Relaxed structures: Na4AgAlSn2

A uniaxial stress strained Na4AgAlSn2 along [001]. Positive strain is tensile. Indices refer to the conventional cell of the ordered crystal (C2/m). The atoms and the rest of the lattice relaxed, so that the only stress is the imposed one.

Na4AgAlSn2 (C2/m), -1% uniaxial strain along [001], relaxed in PBEsol (VASP):
{"group": "C2/m", "cell": {"a": 7.865, "b": 9.561, "c": 5.498, "beta": 92.13}, "sites": [["Ag", "2a", 0, 0, 0], ["Al", "2c", 0, 0, 0.5], ["Na", "8j", 0.1521, 0.3205, 0.7526], ["Sn", "4i", 0.2051, 0.5, 0.2578]]}

Na4AgAlSn2 (C2/m), +1% uniaxial strain along [001], relaxed in PBEsol (VASP):
{"group": "C2/m", "cell": {"a": 7.814, "b": 9.532, "c": 5.609, "beta": 92.22}, "sites": [["Ag", "2a", 0, 0, 0], ["Al", "2c", 0, 0, 0.5], ["Na", "8j", 0.1532, 0.321, 0.7525], ["Sn", "4i", 0.2057, 0.5, 0.2572]]}

Na4AgAlSn2 (C2/m), +2% uniaxial strain along [001], relaxed in PBEsol (VASP):
{"group": "C2/m", "cell": {"a": 7.788, "b": 9.519, "c": 5.665, "beta": 92.26}, "sites": [["Ag", "2a", 0, 0, 0], ["Al", "2c", 0, 0, 0.5], ["Na", "8j", 0.1537, 0.3212, 0.7524], ["Sn", "4i", 0.206, 0.5, 0.257]]}

Na4AgAlSn2 (C2/m), +2% uniaxial strain along [001], other dimensions held, relaxed in PBEsol (VASP):
{"group": "C2/m", "cell": {"a": 7.84, "b": 9.546, "c": 5.665, "beta": 92.22}, "sites": [["Ag", "2a", 0, 0, 0], ["Al", "2c", 0, 0, 0.5], ["Na", "8j", 0.153, 0.3215, 0.7524], ["Sn", "4i", 0.2076, 0.5, 0.2573]]}
